Orthorhombic Sc3CoPd2Ag3Zn3 from first principles

Sc3CoPd2Ag3Zn3 was built from ScPdAgZn (F-43m) by replacing 33.3% of the Pd by Co in an ordered pattern.

Method
The geometry is from r2SCAN (500 eV cutoff) under symmetry constraints. Values from the hybrid HSE06, PBEsol and the machine-learned potential PET-OMat-S follow a separate relaxation.

Computing times, on virtual CPUs of a shared Intel Xeon server
Method | k-points | One run
r2SCAN | 7×7×7 | 2.5 min on 6 CPUs
PBEsol | 7×7×7 | 3.1 min on 4 CPUs
r2SCAN+rVV10 | 7×7×7 | 6.4 min on 2 CPUs
HSE06 | 7×7×7 | 5.3 min on 16 CPUs
HSE12s | 7×7×7 | 6.1 min on 16 CPUs
PET-OMat-S | n/a | under 1 s on 1 CPU
PBEsol+DMFT (w2dynamics) | 8×8×8 | not given
One run is the wall time to compute the 12-atom cell from scratch, at fixed geometry with those k-points, plus any analysis of its bands, orbitals and charges, which differs between methods. DMFT's k-points and times are for primitive cells, which can have fewer atoms, and one run covers its bands and all the iterations of its loop.

r2SCAN tends to overstate a metal's moments. HSE06 tends to make a metal's bands too wide and its moments too large, so a GGA is often nearer to measurement. The density of states is a broadened average over interpolated bands, and can be 20% or more from the value at the Fermi level itself. The spins were started parallel, and another order may lie lower.

Properties
Property | Method and value
Formation energy (eV/atom) | r2SCAN gives −0.388, HSE06 gives −0.473, PBEsol gives −0.387, PET-OMat-S gives −0.378
Spin moment per atom (μB) | r2SCAN gives 0.10, HSE06 gives 0.11, PBEsol gives 0.04
Volume per atom (Å³) | r2SCAN gives 16.28, HSE06 gives 16.73, PBEsol gives 15.74, PET-OMat-S gives 16.62
Bulk modulus (GPa) | PET-OMat-S gives 99
Density of states within 0.4 eV of E_F (states/eV per atom) | r2SCAN gives 0.50, HSE06 gives 0.42, PBEsol gives 0.59

It has no band gap in r2SCAN. It has none in HSE06 or HSE12s either. Dynamical mean-field theory (PBEsol+DMFT in w2dynamics; U = 7.3 eV and J = 0.88 eV on Co d) describes the paramagnet at 600 K. Such results depend on U and J. The paramagnet is a metal whose quasiparticles are damped, so its mass enhancement is rough. It has a mass enhancement of 1.5 and unscreened d moments of up to 0.8 μB.

Stability
At 0 K, r2SCAN finds no imaginary vibration at the zone centre.

Structure
The crystal is orthorhombic, Imm2 (No. 44), with a = 4.512 Å, b = 13.552 Å, c = 6.390 Å. Its sites are Sc 2a (0, 0, 0.002), 4d (0, 0.3347, 0.999); Zn 2a (0, 0, 0.488), 4d (0, 0.3386, 0.507); Co 2b (1/2, 0, 0.249); Pd 4d (0, 0.1689, 0.751); Ag 2b (0, 1/2, 0.247), 4d (0, 0.1673, 0.250).